Crystal record: Sr3Zr2PbO9 (P-3m1)

Sr3Zr2PbO9 was derived from Ba3Zr2PbO9 (P-3m1) by replacing Ba by Sr.

We optimised the atoms and lattice with plane-wave HSE06 in VASP, keeping the symmetry. For comparison we relaxed it with r2SCAN (VASP), the machine-learned potential MACE-MPA-0 and SCAN (VASP).

Computing times, on virtual CPUs of a shared Intel Xeon server
Method | k-points | One run
HSE06 (VASP) | 3×3×2 | 7.1 min on 16 CPUs
r2SCAN (VASP) | 5×5×4 | 3.8 min on 2 CPUs
SCAN (VASP) | 5×5×4 | 3.1 min on 4 CPUs
mBEEF (VASP) | 5×5×4 | 2.8 min on 4 CPUs
DD-r2SCANH (VASP) | 3×3×2 | 6.9 min on 16 CPUs
MACE-MPA-0 | n/a | under 1 s on 1 CPU
One run is the wall time to compute the 15-atom cell from scratch, at fixed geometry with those k-points, plus any analysis of its bands, orbitals and charges, which differs between methods. One run of DD-r2SCANH (VASP) leaves out the run for its permittivity. Semilocal runs correct the energies, forces and stresses of HSE06 (VASP) for a coarse k-mesh, and a single run's time leaves them out.

A machine-learned potential finds that this structure, once disturbed, distorts and gains at least 41 meV per atom. Spin-orbit coupling is left out of the properties listed below, though the crystal holds Pb. The HSE06 k-mesh is coarse, which can put its gap about 0.05 eV off.

The crystal is trigonal, P-3m1 (No. 164), with a = 5.885 Å, c = 7.210 Å. Its sites are O 3e (0, 1/2, 0), 6i (0.3377, 0.1688, 0.330); Zr 2d (2/3, 1/3, 0.164); Sr 1a (0, 0, 0), 2d (1/3, 2/3, 0.335); Pb 1b (0, 0, 1/2). Zr has 6 O at 2.06 to 2.07 Å; Pb has 6 O at 2.11 Å.

Band gap (eV): HSE06 gives 5.00, r2SCAN gives 3.75, SCAN gives 3.53
Formation energy (eV/atom): HSE06 gives −2.840, r2SCAN gives −3.023, MACE-MPA-0 gives −2.822, SCAN gives −3.047
Volume per atom (Å³): HSE06 gives 14.42, r2SCAN gives 14.55, MACE-MPA-0 gives 15.06, SCAN gives 14.55
Harmonic-mean electron mass (m_e): r2SCAN gives 0.645

In HSE06 the gap is indirect; the valence edge is mainly O p; the conduction edge is mainly Pb s and O p.

At 0 K, PBEsol in the program VASP finds a vibration that is very soft or unstable.